Crystal record: Li5Zn4 (P-3m1)

This crystal was derived from Li5In4 (P-3m1) by replacing In by Zn.

How was it computed?
Structure relaxed by r2SCAN in our DFT code. Relaxed separately: PBEsol (our DFT code) and the machine-learned potential MACE-MPA-0.

Computing times, on virtual CPUs of a shared AMD EPYC server
Method | k-points | One run
r2SCAN (our DFT code) | 8×8×4 | 31 s on 1 CPU
PBEsol (our DFT code) | 8×8×4 | 18 s on 1 CPU
SCAN+rVV10 (VASP) | 8×8×4 | not given
HSE06 (our DFT code) | 8×8×4 | 37 s on 4 CPUs
MACE-MPA-0 | n/a | under 1 s on 1 CPU
One run is the wall time to compute the 9-atom cell from scratch, at fixed geometry with those k-points, plus any analysis of its bands, orbitals and charges, which differs between methods.

The resistivity is only the part that phonons cause in a perfect, ordered crystal, by the Boltzmann equation with harmonic phonons and no thermal expansion. In tests, half of 74 compounds measured 1.1 to 2 times r2SCAN's value, or 1.2 to 2.1 times PBEsol's, in part from their defects. A quarter measured more, carbides often several times as much, and a few about a third less than was computed. The mean over directions is the inverse of the mean conductivity, and is near a polycrystal's value.

Where are the atoms?
data_Li5Zn4
_symmetry_space_group_name_H-M 'P-3m1'
_symmetry_Int_Tables_number 164
_cell_length_a 4.321
_cell_length_b 4.321
_cell_length_c 8.109
_cell_angle_alpha 90
_cell_angle_beta 90
_cell_angle_gamma 120
loop_
_atom_site_label
_atom_site_fract_x
_atom_site_fract_y
_atom_site_fract_z
Li1 0 0 0
Li2 0.3333 0.6667 0.1244
Li3 0.3333 0.6667 0.4464
Zn1 0 0 0.3322
Zn2 0.6667 0.3333 0.2313

What does the calculation predict?
Property | r2SCAN | PBEsol | MACE-MPA-0
Formation energy (eV/atom) | −0.178 | −0.170 | −0.196
Volume per atom (Å³) | 14.57 | 14.26 | 14.98
Resistivity from phonons at 300 K (mean over directions), in μΩ cm | 11.3 | 11.1 | n/a
Bulk modulus (GPa) | n/a | 41 | 37

It has no band gap in r2SCAN. It has none in HSE06 either.

What is known of its stability?
At 0 K, r2SCAN finds no imaginary vibration in a supercell of 162 atoms.